Cubic CsNaNiF6 from first principles

CsNaNiF6 was modelled from CsRbNiF6 (F-43m; itself made from Rb2NiF6 by substitution) by replacing Rb by Na.

How was it computed?
Quantum ESPRESSO relaxed the cell in PBEsol, with GBRV 1.5 ultrasoft PBEsol pseudopotentials, cutoffs of 45 Ry for the orbitals and 360 Ry for the density, and Gaussian smearing of 0.02 eV. That geometry also served for the hybrid HSE06 (VASP) and PBE+U (GPAW; U = 6.2 eV on Ni 3d).

Computing times, on virtual CPUs of a shared server
Method | k-points | One run
PBEsol (Quantum ESPRESSO) | 5×5×5 | 2.5 min on 1 CPU
PBE+U (GPAW) | 5×5×5 | not given
mBJ (VASP) | 5×5×5 | not given
HSE06 (VASP) | 3×3×3 | not given
One run is the wall time to compute the 9-atom cell from scratch, at fixed geometry with those k-points, plus any analysis of its bands, orbitals and charges, which differs between methods.

A machine-learned potential finds that this structure, once disturbed, distorts and gains at least 44 meV per atom. The properties listed below are for a state with no moment on Ni.

Where are the atoms?
The crystal is cubic (F-43m). Its primitive cell in fractional coordinates:
a, b, c = 5.964, 5.964, 5.964 Å; α, β, γ = 60°, 60°, 60°
F 0.212 0.212 0.788
F 0.788 0.212 0.212
F 0.212 0.788 0.788
F 0.788 0.788 0.212
F 0.212 0.788 0.212
F 0.788 0.212 0.788
Ni 0 0 0
Na 0.25 0.25 0.25
Cs 0.75 0.75 0.75

What does the calculation predict?
Property | Method and value
Band gap (eV) | PBEsol gives 1.70, HSE06 gives 4.09, PBE+U gives 2.54
Formation energy (eV/atom) | PBEsol gives −2.136
Volume per atom (Å³) | PBEsol gives 16.67
Harmonic-mean electron mass (m_e) | PBE+U gives 3.363

In PBEsol the gap is indirect; the valence edge is mainly F p and Ni d; the conduction edge is mainly Ni d and F p. mBJ in the program VASP disagrees on the harmonic-mean electron mass, giving 8.117 m_e. Local-orbital PBE in the program CP2K disagrees on the volume per atom, giving 18.21 Å³.

What is known of its stability?
At 0 K, PBEsol finds it unstable, with imaginary vibration at the zone centre (down to 82i cm⁻¹).